Relaxed structures: GeSi3

The amount of As in strained GeSi3 was varied, by putting it in place of one Ge atom in cells of 64, 32 and 16 atoms. In each cell the atoms and the lattice normal to the strained plane relaxed.

As substituting for Ge in GeSi3 (R3m), under +4.5% of biaxial strain in the (0001) plane ({111} on the underlying cubic axes), 6.25% As, relaxed in PBE (GPAW):
{"group": "R3m", "cell": {"a": 16.384, "c": 18.823}, "sites": [["As", "3a", 0, 0, 0.2521], ["Ge", "9b", 0.0832, 0.1664, 0.918], ["Ge", "9b", 0.1665, 0.0833, 0.5848], ["Ge", "9b", 0.1667, 0.3334, 0.5849], ["Ge", "18c", 0.0832, 0.4155, 0.9176], ["Si", "3a", 0, 0, 0.1212], ["Si", "3a", 0, 0, 0.6254], ["Si", "3a", 0, 0, 0.7511], ["Si", "9b", 0.0006, 0.5003, 0.6255], ["Si", "9b", 0.083, 0.166, 0.4184], ["Si", "9b", 0.0832, 0.1664, 0.7886], ["Si", "9b", 0.0849, 0.1699, 0.2925], ["Si", "9b", 0.166, 0.083, 0.9589], ["Si", "9b", 0.1667, 0.3333, 0.0845], ["Si", "9b", 0.1668, 0.3335, 0.4552], ["Si", "9b", 0.1671, 0.0835, 0.4555], ["Si", "9b", 0.1675, 0.0838, 0.085], ["Si", "18c", 0.0002, 0.2504, 0.1217], ["Si", "18c", 0.0836, 0.4167, 0.4178], ["Si", "18c", 0.0837, 0.4168, 0.2921]]}

As substituting for Ge in GeSi3 (R3m), under +4.5% of biaxial strain in the (0001) plane ({111} on the underlying cubic axes), 12.5% As, relaxed in PBE (GPAW):
{"group": "R3m", "cell": {"a": 8.192, "c": 37.437}, "sites": [["As", "3a", 0, 0, 0.1262], ["Ge", "3a", 0, 0, 0.6262], ["Ge", "9b", 0.1669, 0.3338, 0.9593], ["Ge", "9b", 0.1685, 0.337, 0.4585], ["Si", "3a", 0, 0, 0.0606], ["Si", "3a", 0, 0, 0.3125], ["Si", "3a", 0, 0, 0.3756], ["Si", "3a", 0, 0, 0.5606], ["Si", "3a", 0, 0, 0.8129], ["Si", "3a", 0, 0, 0.8759], ["Si", "9b", 0.0009, 0.5004, 0.5609], ["Si", "9b", 0.0009, 0.5004, 0.0604], ["Si", "9b", 0.0012, 0.5006, 0.3759], ["Si", "9b", 0.0016, 0.5008, 0.8761], ["Si", "9b", 0.1674, 0.3347, 0.6459], ["Si", "9b", 0.17, 0.34, 0.1462]]}

As substituting for Ge in GeSi3 (R3m), under +4.5% of biaxial strain in the (0001) plane ({111} on the underlying cubic axes), 25% As, relaxed in PBE (GPAW):
{"group": "R3m", "cell": {"a": 8.192, "c": 18.704}, "sites": [["As", "3a", 0, 0, 0.2524], ["Ge", "9b", 0.0022, 0.5011, 0.2509], ["Si", "3a", 0, 0, 0.1198], ["Si", "3a", 0, 0, 0.6255], ["Si", "3a", 0, 0, 0.7516], ["Si", "9b", 0.0077, 0.5038, 0.6259], ["Si", "9b", 0.1671, 0.3341, 0.4545], ["Si", "9b", 0.1676, 0.3351, 0.0857]]}
